Relaxed structures: CaPt4Si2

One point defect at a time was put into CaPt4Si2: Pt-on-Si antisite; Pt vacancy; Si interstitial. The perfect cell has 28 atoms. Its lattice was held, and the atoms relaxed.

CaPt4Si2 (P42/mnm), relaxed in r2SCAN (VASP):
{"group": "P4_2/mnm", "cell": {"a": 7.8, "c": 3.78}, "sites": [["Ca", "2a", 0, 0, 0], ["Pt", "8i", 0.0722, 0.3199, 0.5], ["Si", "4f", 0.2303, 0.7697, 0.5]]}

CaPt4Si2 (P42/mnm), relaxed in PBEsol (VASP):
{"group": "P4_2/mnm", "cell": {"a": 7.719, "c": 3.796}, "sites": [["Ca", "2a", 0, 0, 0], ["Pt", "8i", 0.074, 0.3226, 0.5], ["Si", "4f", 0.2294, 0.7706, 0.5]]}

A neutral Pt-on-Si antisite in CaPt4Si2 (P42/mnm), 28-atom cell, relaxed in r2SCAN (VASP):
{"group": "Amm2", "cell": {"a": 7.56, "b": 11.031, "c": 11.031}, "sites": [["Ca", "2a", 0, 0, 0.0116], ["Ca", "2b", 0.5, 0, 0.9979], ["Ca", "4c", 0.2401, 0, 0.4937], ["Pt", "2a", 0, 0, 0.2795], ["Pt", "4d", 0, 0.1971, 0.6292], ["Pt", "4d", 0, 0.2162, 0.38], ["Pt", "4e", 0.5, 0.1902, 0.6209], ["Pt", "4e", 0.5, 0.1959, 0.3762], ["Pt", "8f", 0.2542, 0.1226, 0.8036], ["Pt", "8f", 0.266, 0.1287, 0.1916], ["Si", "2a", 0, 0, 0.7335], ["Si", "2b", 0.5, 0, 0.271], ["Si", "2b", 0.5, 0, 0.7248], ["Si", "8f", 0.2508, 0.2289, 0.0002]]}

A neutral Pt-on-Si antisite in CaPt4Si2 (P42/mnm), 28-atom cell, relaxed in PBEsol (VASP):
{"group": "Amm2", "cell": {"a": 7.592, "b": 10.917, "c": 10.917}, "sites": [["Ca", "2a", 0, 0, 0.0118], ["Ca", "2b", 0.5, 0, 0.9981], ["Ca", "4c", 0.2395, 0, 0.494], ["Pt", "2a", 0, 0, 0.2799], ["Pt", "4d", 0, 0.1994, 0.6291], ["Pt", "4d", 0, 0.2172, 0.3787], ["Pt", "4e", 0.5, 0.1932, 0.6215], ["Pt", "4e", 0.5, 0.1984, 0.3759], ["Pt", "8f", 0.2542, 0.1231, 0.8012], ["Pt", "8f", 0.2647, 0.1286, 0.1943], ["Si", "2a", 0, 0, 0.7331], ["Si", "2b", 0.5, 0, 0.2725], ["Si", "2b", 0.5, 0, 0.7239], ["Si", "8f", 0.2504, 0.2282, 0.0001]]}

A neutral Pt vacancy in CaPt4Si2 (P42/mnm), 28-atom cell, relaxed in r2SCAN (VASP):
27
Lattice="0 0 7.56 7.7998 0 0 0 7.7998 0" pbc="T T T"
Pt 4.431 1.394 0
Si 2.081 2.007 0
Pt 6.343 3.354 0
Si 5.677 5.688 0
Pt 3.223 6.311 0
Ca 7.79 7.766 0
Pt 0.597 2.578 1.818
Pt 2.486 0.575 1.933
Si 6.002 1.807 1.874
Ca 3.882 3.904 1.878
Pt 7.3 5.267 1.861
Si 1.788 6.02 1.876
Pt 5.324 7.21 1.884
Ca 7.785 0.045 3.78
Pt 4.483 1.378 3.78
Si 2.106 2.145 3.78
Pt 6.41 3.328 3.78
Pt 1.457 4.468 3.78
Si 5.725 5.68 3.78
Pt 3.343 6.435 3.78
Pt 2.486 0.575 5.627
Si 6.002 1.807 5.686
Pt 0.597 2.578 5.742
Ca 3.882 3.904 5.682
Pt 7.3 5.267 5.699
Si 1.788 6.02 5.684
Pt 5.324 7.21 5.676

A neutral Pt vacancy in CaPt4Si2 (P42/mnm), 28-atom cell, relaxed in PBEsol (VASP):
27
Lattice="0 0 7.5924 7.7192 0 0 0 7.7192 0" pbc="T T T"
Pt 4.397 1.362 0
Si 2.058 2.027 0
Pt 6.304 3.304 0
Si 5.611 5.623 0
Pt 3.186 6.27 0
Ca 7.709 7.695 0
Pt 0.601 2.565 1.838
Pt 2.482 0.579 1.926
Si 5.948 1.781 1.883
Ca 3.852 3.864 1.892
Pt 7.2 5.197 1.87
Si 1.76 5.952 1.874
Pt 5.24 7.126 1.89
Ca 7.713 0.035 3.796
Pt 4.45 1.349 3.796
Si 2.096 2.116 3.796
Pt 6.372 3.284 3.796
Pt 1.415 4.434 3.796
Si 5.654 5.623 3.796
Pt 3.288 6.387 3.796
Pt 2.482 0.579 5.667
Si 5.948 1.781 5.709
Ca 3.852 3.864 5.7
Pt 7.2 5.197 5.723
Si 1.76 5.952 5.719
Pt 5.24 7.126 5.702
Pt 0.601 2.565 5.755

A neutral Si interstitial in CaPt4Si2 (P42/mnm), 28-atom cell, relaxed in r2SCAN (VASP):
29
Lattice="0 0 7.56 7.7998 0 0 0 7.7998 0" pbc="T T T"
Pt 4.544 1.379 0.031
Si 2.153 2.034 0.012
Pt 1.344 4.297 0.121
Pt 2.702 0.52 1.899
Si 5.996 1.464 1.899
Pt 0.529 1.988 1.899
Ca 3.937 3.788 1.899
Si 7.106 3.854 1.899
Si 1.996 5.999 1.899
Pt 7.487 6.031 1.899
Pt 5.075 7.032 1.899
Pt 1.344 4.297 3.677
Pt 4.544 1.379 3.767
Si 2.153 2.034 3.786
Si 5.643 5.722 3.822
Pt 3.254 6.262 3.889
Ca 0.035 0.012 3.982
Pt 6.294 3.468 4.028
Pt 2.593 0.573 5.679
Si 5.967 1.67 5.679
Pt 0.536 2.365 5.679
Ca 3.78 3.795 5.679
Pt 7.289 5.435 5.679
Si 1.742 5.918 5.679
Pt 5.196 7.182 5.679
Pt 6.294 3.468 7.33
Ca 0.035 0.012 7.376
Si 5.643 5.722 7.536
Pt 3.254 6.262 7.469

A neutral Si interstitial in CaPt4Si2 (P42/mnm), 28-atom cell, relaxed in PBEsol (VASP):
29
Lattice="0 0 7.5924 7.7192 0 0 0 7.7192 0" pbc="T T T"
Pt 4.431 1.278 0.014
Si 2.092 2.002 0.016
Pt 1.359 4.286 0.115
Pt 2.572 0.478 1.907
Si 5.9 1.462 1.907
Pt 0.469 2.074 1.907
Ca 3.912 3.67 1.907
Si 7.163 4.153 1.907
Si 2.09 5.846 1.907
Pt 7.584 6.35 1.907
Pt 5.007 6.91 1.907
Pt 1.359 4.286 3.699
Pt 4.431 1.278 3.8
Si 2.092 2.002 3.798
Si 5.599 5.576 3.819
Pt 6.257 3.284 3.865
Pt 3.25 6.223 3.933
Ca 7.678 0.064 4.115
Pt 2.503 0.528 5.703
Si 5.861 1.69 5.703
Pt 0.549 2.433 5.703
Ca 3.788 3.754 5.703
Pt 7.163 5.206 5.703
Si 1.694 5.834 5.703
Pt 5.195 7.071 5.703
Ca 7.678 0.064 7.292
Pt 6.257 3.284 7.542
Pt 3.25 6.223 7.474
Si 5.599 5.576 7.588
